Relaxed structures: ScZn2

In ScZn2, every Sc atom was replaced by Ti, Y or Zr. Each began in the structure of ScZn2, and the atoms and the lattice relaxed within its symmetry.

TiZn2 (P-62m), relaxed in PBEsol (our DFT code):
{"group": "P-62m", "cell": {"a": 7.109, "c": 2.979}, "sites": [["Ti", "3f", 0, 0.615, 0], ["Zn", "1a", 0, 0, 0], ["Zn", "2d", "1/3", "2/3", 0.5], ["Zn", "3g", 0, 0.285, 0.5]]}

TiZn2 (P-62m), relaxed in SCAN+rVV10 (VASP):
{"group": "P-62m", "cell": {"a": 7.071, "c": 3.005}, "sites": [["Ti", "3f", 0, 0.613, 0], ["Zn", "1a", 0, 0, 0], ["Zn", "2d", "1/3", "2/3", 0.5], ["Zn", "3g", 0, 0.2832, 0.5]]}

TiZn2 (P-62m), relaxed in r2SCAN+SOC (our DFT code):
{"group": "P-62m", "cell": {"a": 7.137, "c": 3.013}, "sites": [["Ti", "3f", 0, 0.6133, 0], ["Zn", "1a", 0, 0, 0], ["Zn", "2d", "1/3", "2/3", 0.5], ["Zn", "3g", 0, 0.2833, 0.5]]}

TiZn2 (P-62m), relaxed in HSE06 (our DFT code):
{"group": "P-62m", "cell": {"a": 7.209, "c": 3.013}, "sites": [["Ti", "3f", 0, 0.612, 0], ["Zn", "1a", 0, 0, 0], ["Zn", "2d", "1/3", "2/3", 0.5], ["Zn", "3g", 0, 0.2833, 0.5]]}

YZn2 (P-62m), relaxed in PBEsol (our DFT code):
{"group": "P-62m", "cell": {"a": 6.817, "c": 4.236}, "sites": [["Y", "3f", 0, 0.5786, 0], ["Zn", "1a", 0, 0, 0], ["Zn", "2d", "1/3", "2/3", 0.5], ["Zn", "3g", 0, 0.2345, 0.5]]}

YZn2 (P-62m), relaxed in SCAN+rVV10 (VASP):
{"group": "P-62m", "cell": {"a": 6.982, "c": 4.093}, "sites": [["Y", "3f", 0, 0.586, 0], ["Zn", "1a", 0, 0, 0], ["Zn", "2d", "1/3", "2/3", 0.5], ["Zn", "3g", 0, 0.2348, 0.5]]}

YZn2 (P-62m), relaxed in r2SCAN+SOC (our DFT code):
{"group": "P-62m", "cell": {"a": 6.951, "c": 4.217}, "sites": [["Y", "3f", 0, 0.5823, 0], ["Zn", "1a", 0, 0, 0], ["Zn", "2d", "1/3", "2/3", 0.5], ["Zn", "3g", 0, 0.2339, 0.5]]}

YZn2 (P-62m), relaxed in HSE06 (our DFT code):
{"group": "P-62m", "cell": {"a": 7.184, "c": 4.089}, "sites": [["Y", "3f", 0, 0.5878, 0], ["Zn", "1a", 0, 0, 0], ["Zn", "2d", "1/3", "2/3", 0.5], ["Zn", "3g", 0, 0.2418, 0.5]]}

YZn2 (P-62m), relaxed in LDA (SIESTA):
{"group": "P-62m", "cell": {"a": 6.658, "c": 4.168}, "sites": [["Y", "3f", 0, 0.5778, 0], ["Zn", "1a", 0, 0, 0], ["Zn", "2d", "1/3", "2/3", 0.5], ["Zn", "3g", 0, 0.2328, 0.5]]}

ZrZn2 (P-62m), relaxed in r2SCAN (our DFT code):
{"group": "P-62m", "cell": {"a": 7.184, "c": 3.388}, "sites": [["Zn", "1a", 0, 0, 0], ["Zn", "2d", "1/3", "2/3", 0.5], ["Zn", "3g", 0, 0.2645, 0.5], ["Zr", "3f", 0, 0.6002, 0]]}

ZrZn2 (P-62m), relaxed in PBEsol (our DFT code):
{"group": "P-62m", "cell": {"a": 7.147, "c": 3.344}, "sites": [["Zn", "1a", 0, 0, 0], ["Zn", "2d", "1/3", "2/3", 0.5], ["Zn", "3g", 0, 0.2665, 0.5], ["Zr", "3f", 0, 0.6018, 0]]}

ZrZn2 (P-62m), relaxed in SCAN+rVV10 (VASP):
{"group": "P-62m", "cell": {"a": 7.1, "c": 3.397}, "sites": [["Zn", "1a", 0, 0, 0], ["Zn", "2d", "1/3", "2/3", 0.5], ["Zn", "3g", 0, 0.2639, 0.5], ["Zr", "3f", 0, 0.5995, 0]]}

ZrZn2 (P-62m), relaxed in r2SCAN+SOC (our DFT code):
{"group": "P-62m", "cell": {"a": 7.182, "c": 3.388}, "sites": [["Zn", "1a", 0, 0, 0], ["Zn", "2d", "1/3", "2/3", 0.5], ["Zn", "3g", 0, 0.2644, 0.5], ["Zr", "3f", 0, 0.6001, 0]]}

ZrZn2 (P-62m), relaxed in HSE06 (our DFT code):
{"group": "P-62m", "cell": {"a": 7.299, "c": 3.342}, "sites": [["Zn", "1a", 0, 0, 0], ["Zn", "2d", "1/3", "2/3", 0.5], ["Zn", "3g", 0, 0.2675, 0.5], ["Zr", "3f", 0, 0.6015, 0]]}

TiZn2 (P-62m), held on the lattice of ScZn2, relaxed in r2SCAN (our DFT code):
{"group": "P-62m", "cell": {"a": 7.048, "c": 3.551}, "sites": [["Ti", "3f", 0, 0.5949, 0], ["Zn", "1a", 0, 0, 0], ["Zn", "2d", "1/3", "2/3", 0.5], ["Zn", "3g", 0, 0.2665, 0.5]]}

TiZn2 (P-62m), held on the lattice of ScZn2, relaxed in PBEsol (our DFT code):
{"group": "P-62m", "cell": {"a": 7.011, "c": 3.506}, "sites": [["Ti", "3f", 0, 0.5968, 0], ["Zn", "1a", 0, 0, 0], ["Zn", "2d", "1/3", "2/3", 0.5], ["Zn", "3g", 0, 0.2684, 0.5]]}

TiZn2 (P-62m), held on the lattice of ScZn2, relaxed in SCAN+rVV10 (VASP):
{"group": "P-62m", "cell": {"a": 6.984, "c": 3.543}, "sites": [["Ti", "3f", 0, 0.5957, 0], ["Zn", "1a", 0, 0, 0], ["Zn", "2d", "1/3", "2/3", 0.5], ["Zn", "3g", 0, 0.2658, 0.5]]}

TiZn2 (P-62m), held on the lattice of ScZn2, relaxed in r2SCAN+SOC (our DFT code):
{"group": "P-62m", "cell": {"a": 7.047, "c": 3.551}, "sites": [["Ti", "3f", 0, 0.5949, 0], ["Zn", "1a", 0, 0, 0], ["Zn", "2d", "1/3", "2/3", 0.5], ["Zn", "3g", 0, 0.2665, 0.5]]}

TiZn2 (P-62m), held on the lattice of ScZn2, relaxed in HSE06 (our DFT code):
{"group": "P-62m", "cell": {"a": 7.163, "c": 3.546}, "sites": [["Ti", "3f", 0, 0.5945, 0], ["Zn", "1a", 0, 0, 0], ["Zn", "2d", "1/3", "2/3", 0.5], ["Zn", "3g", 0, 0.2683, 0.5]]}
